Relaxed structures: Ta2Nb2VN5

Hydrostatic pressure was applied to Ta2Nb2VN5. The atoms and the lattice relaxed at each pressure.

Ta2Nb2VN5 (C2/m), at 3 GPa, relaxed in PBEsol (VASP):
{"group": "C2/m", "cell": {"a": 10.13, "b": 3.037, "c": 7.497, "beta": 119.15}, "sites": [["N", "2c", 0, 0, 0.5], ["N", "4i", 0.1039, 0.5, 0.9226], ["N", "4i", 0.2062, 0, 0.2957], ["Nb", "4i", 0.0929, 0.5, 0.3798], ["Ta", "4i", 0.1883, 0, 0.7952], ["V", "2a", 0, 0, 0]]}

Ta2Nb2VN5 (C2/m), at 6 GPa, relaxed in PBEsol (VASP):
{"group": "C2/m", "cell": {"a": 10.101, "b": 3.03, "c": 7.478, "beta": 119.18}, "sites": [["N", "2c", 0, 0, 0.5], ["N", "4i", 0.1036, 0.5, 0.9225], ["N", "4i", 0.2061, 0, 0.2955], ["Nb", "4i", 0.0932, 0.5, 0.3802], ["Ta", "4i", 0.1883, 0, 0.7955], ["V", "2a", 0, 0, 0]]}

Ta2Nb2VN5 (C2/m), at 9 GPa, relaxed in PBEsol (VASP):
{"group": "C2/m", "cell": {"a": 10.072, "b": 3.022, "c": 7.459, "beta": 119.21}, "sites": [["N", "2c", 0, 0, 0.5], ["N", "4i", 0.1032, 0.5, 0.9223], ["N", "4i", 0.206, 0, 0.2953], ["Nb", "4i", 0.0935, 0.5, 0.3806], ["Ta", "4i", 0.1884, 0, 0.7958], ["V", "2a", 0, 0, 0]]}
